Relaxed structures: CuInTe2

The crystal structure of CuInTe2 was changed from I-42d to R3m or Pmn21. The composition was held, and the atoms and the lattice relaxed within each structure's symmetry.

CuInTe2 (I-42d), relaxed in r2SCAN (VASP):
{"group": "I-42d", "cell": {"a": 6.233, "c": 12.484}, "sites": [["Cu", "4a", 0, 0, 0], ["In", "4b", 0, 0, 0.5], ["Te", "8d", 0.2164, 0.75, 0.125]]}

CuInTe2 (I-42d), relaxed in SCAN (GPAW):
{"group": "I-42d", "cell": {"a": 6.189, "c": 12.389}, "sites": [["Cu", "4a", 0, 0, 0], ["In", "4b", 0, 0, 0.5], ["Te", "8d", 0.2147, 0.75, 0.125]]}

CuInTe2 (I-42d), relaxed in mBEEF (VASP):
{"group": "I-42d", "cell": {"a": 6.218, "c": 12.494}, "sites": [["Cu", "4a", 0, 0, 0], ["In", "4b", 0, 0, 0.5], ["Te", "8d", 0.2152, 0.75, 0.125]]}

CuInTe2 (R3m), relaxed in r2SCAN (VASP):
{"group": "R3m", "cell": {"a": 4.393, "c": 21.737}, "sites": [["Cu", "3a", 0, 0, 0.9985], ["In", "3a", 0, 0, 0.5169], ["Te", "3a", 0, 0, 0.1216], ["Te", "3a", 0, 0, 0.6429]]}

CuInTe2 (Pmn21), relaxed in SCAN (GPAW):
{"group": "Pmn2_1", "cell": {"a": 4.392, "b": 8.817, "c": 6.156}, "sites": [["Cu", "2a", 0, 0.1083, 0.9988], ["In", "2a", 0, 0.6455, 0.966], ["Te", "2a", 0, 0.3538, 0.7635], ["Te", "2a", 0, 0.8998, 0.7105]]}
